Computed properties of TaNb5AsP5 (Cm)

The starting structure is that of NbP (I4_1md), with 1/6 of the P replaced by As and 1/6 of the Nb replaced by Ta in one ordered arrangement.

We optimised the atoms and lattice with plane-wave PBEsol in GPAW, keeping the symmetry. For comparison we relaxed it with the machine-learned potential PET-MAD-S 1.6.

Computing times, on virtual CPUs of a shared server
Method | k-points | One run
PBEsol (GPAW) | 8×8×3 | 2.5 min on 6 CPUs
r2SCAN (VASP) | 8×8×3 | not given
PET-MAD-S 1.6 | n/a | under 1 s on 1 CPU
One run is the wall time to compute the 12-atom cell from scratch, at fixed geometry with those k-points, plus any analysis of its bands, orbitals and charges, which differs between methods.

The formation energy's elemental references include orthorhombic P.

data_TaNb5AsP5
_symmetry_space_group_name_H-M 'Cm'
_symmetry_Int_Tables_number 8
_cell_length_a 11.829
_cell_length_b 3.328
_cell_length_c 10.039
_cell_angle_alpha 90
_cell_angle_beta 106.44
_cell_angle_gamma 90
loop_
_atom_site_label
_atom_site_fract_x
_atom_site_fract_y
_atom_site_fract_z
P1 0.0842 0 0.0266
P2 0.8323 0 0.1087
P3 0.8307 0 0.4447
P4 0.0833 0 0.6958
P5 0.834 0 0.779
As1 0.0802 0 0.3602
Nb1 0.4983 0 0.1589
Nb2 0.2524 0 0.2481
Nb3 0.497 0 0.5059
Nb4 0.2517 0 0.5872
Nb5 0.2506 0 0.9162
Ta1 0.5011 0 0.8339

Ta has 6 P at 2.52 to 2.53 Å.

At 0 K, PET-MAD-S 1.6 finds no imaginary vibration in a supercell of 48 atoms.

Method | Formation energy (eV/atom) | Volume per atom (Å³) | Bulk modulus (GPa)
PBEsol | −1.037 | 15.79 | n/a
PET-MAD-S 1.6 | −1.040 | 16.19 | 166

It has no band gap in PBEsol.